Relaxed structures: Zr2CrB2

In Zr2CrB2, one Zr atom in 12 was replaced by V or Hf. All runs used one cell of 30 atoms, in which the atoms and the lattice relaxed.

V substituting for Zr in Zr2CrB2 (P4/mbm), 1 in 12, spin-polarized, not the ground state, relaxed in PBE:
{"group": "Amm2", "cell": {"a": 10.126, "b": 8.739, "c": 8.691}, "sites": [["B", "2b", 0.5, 0, 0.1039], ["B", "2b", 0.5, 0, 0.8967], ["B", "4c", 0.16, 0, 0.8884], ["B", "4c", 0.1643, 0, 0.1012], ["B", "4e", 0.5, 0.1039, 0.4994], ["B", "8f", 0.1609, 0.1019, 0.5104], ["Cr", "4e", 0.5, 0.2493, 0.2486], ["Cr", "8f", 0.1593, 0.243, 0.7467], ["V", "2a", 0, 0, 0.6831], ["Zr", "2a", 0, 0, 0.318], ["Zr", "4c", 0.3301, 0, 0.3159], ["Zr", "4c", 0.3327, 0, 0.6852], ["Zr", "4d", 0, 0.1858, 0.9979], ["Zr", "8f", 0.3312, 0.1851, 0.9991]]}

Hf substituting for Zr in Zr2CrB2 (P4/mbm), 1 in 12, spin-polarized, not the ground state, relaxed in PBE:
{"group": "Amm2", "cell": {"a": 10.216, "b": 8.778, "c": 8.765}, "sites": [["B", "2b", 0.5, 0, 0.1034], ["B", "2b", 0.5, 0, 0.8967], ["B", "4c", 0.1658, 0, 0.8955], ["B", "4c", 0.1664, 0, 0.1029], ["B", "4e", 0.5, 0.1033, 0.5], ["B", "8f", 0.1659, 0.1033, 0.5013], ["Cr", "4e", 0.5, 0.2499, 0.2499], ["Cr", "8f", 0.1661, 0.2498, 0.7497], ["Hf", "2a", 0, 0, 0.6847], ["Zr", "2a", 0, 0, 0.3151], ["Zr", "4c", 0.3327, 0, 0.3154], ["Zr", "4c", 0.3331, 0, 0.6848], ["Zr", "4d", 0, 0.1853, 0.9998], ["Zr", "8f", 0.333, 0.1848, 0.9998]]}
